Relaxed structures: MgSiP2

In MgSiP2, one Mg atom in 10 was replaced by Sr or Y. All runs used one cell of 40 atoms, in which the atoms and the lattice relaxed.

Sr substituting for Mg in MgSiP2 (I-42d), 1 in 10, relaxed in r2SCAN (VASP):
{"group": "I-4", "cell": {"a": 13.015, "c": 9.996}, "sites": [["Mg", "2a", 0, 0, 0], ["Mg", "8g", 0.1019, 0.2963, 0.5074], ["Mg", "8g", 0.1036, 0.7969, 0.7475], ["P", "8g", 0.0343, 0.1412, 0.3769], ["P", "8g", 0.0489, 0.6841, 0.1079], ["P", "8g", 0.0595, 0.63, 0.6221], ["P", "8g", 0.0627, 0.1592, 0.868], ["P", "8g", 0.2295, 0.7392, 0.373], ["Si", "2b", 0, 0, 0.5], ["Si", "2d", 0, 0.5, 0.75], ["Si", "8g", 0.0983, 0.2962, 0.9969], ["Si", "8g", 0.0985, 0.8045, 0.2507], ["Sr", "2c", 0, 0.5, 0.25]]}

Sr substituting for Mg in MgSiP2 (I-42d), 1 in 10, relaxed in PBEsol (VASP):
{"group": "I-4", "cell": {"a": 13.099, "c": 9.795}, "sites": [["Mg", "2d", 0, 0.5, 0.75], ["Mg", "8g", 0.1015, 0.2043, 0.2589], ["Mg", "8g", 0.1038, 0.7035, 0.498], ["P", "8g", 0.0347, 0.3589, 0.1268], ["P", "8g", 0.0493, 0.8168, 0.8566], ["P", "8g", 0.0596, 0.87, 0.3721], ["P", "8g", 0.0628, 0.3408, 0.6173], ["P", "8g", 0.2291, 0.761, 0.1231], ["Si", "2b", 0, 0, 0.5], ["Si", "2c", 0, 0.5, 0.25], ["Si", "8g", 0.0982, 0.6959, 0.0006], ["Si", "8g", 0.0983, 0.2037, 0.7466], ["Sr", "2a", 0, 0, 0]]}

Y substituting for Mg in MgSiP2 (I-42d), 1 in 10, spin-polarized, relaxed in r2SCAN (VASP):
{"group": "I-4", "cell": {"a": 12.922, "c": 10.039}, "sites": [["Mg", "2d", 0, 0.5, 0.75], ["Mg", "8g", 0.1008, 0.2023, 0.2538], ["Mg", "8g", 0.1013, 0.7016, 0.4974], ["P", "8g", 0.0336, 0.3587, 0.1266], ["P", "8g", 0.0449, 0.8234, 0.8679], ["P", "8g", 0.0585, 0.869, 0.3725], ["P", "8g", 0.0645, 0.3411, 0.6215], ["P", "8g", 0.2322, 0.7597, 0.1241], ["Si", "2b", 0, 0, 0.5], ["Si", "2c", 0, 0.5, 0.25], ["Si", "8g", 0.0999, 0.2019, 0.7477], ["Si", "8g", 0.0999, 0.6964, 0.0025], ["Y", "2a", 0, 0, 0]]}

Y substituting for Mg in MgSiP2 (I-42d), 1 in 10, spin-polarized, relaxed in PBEsol (VASP):
{"group": "I-4", "cell": {"a": 12.999, "c": 9.851}, "sites": [["Mg", "2d", 0, 0.5, 0.75], ["Mg", "8g", 0.1008, 0.2021, 0.253], ["Mg", "8g", 0.1012, 0.702, 0.4963], ["P", "8g", 0.0335, 0.3588, 0.1266], ["P", "8g", 0.0447, 0.8238, 0.8689], ["P", "8g", 0.0583, 0.8693, 0.3715], ["P", "8g", 0.0641, 0.341, 0.6212], ["P", "8g", 0.2327, 0.7595, 0.1242], ["Si", "2b", 0, 0, 0.5], ["Si", "2c", 0, 0.5, 0.25], ["Si", "8g", 0.0998, 0.2021, 0.7482], ["Si", "8g", 0.1003, 0.6963, 0.0029], ["Y", "2a", 0, 0, 0]]}
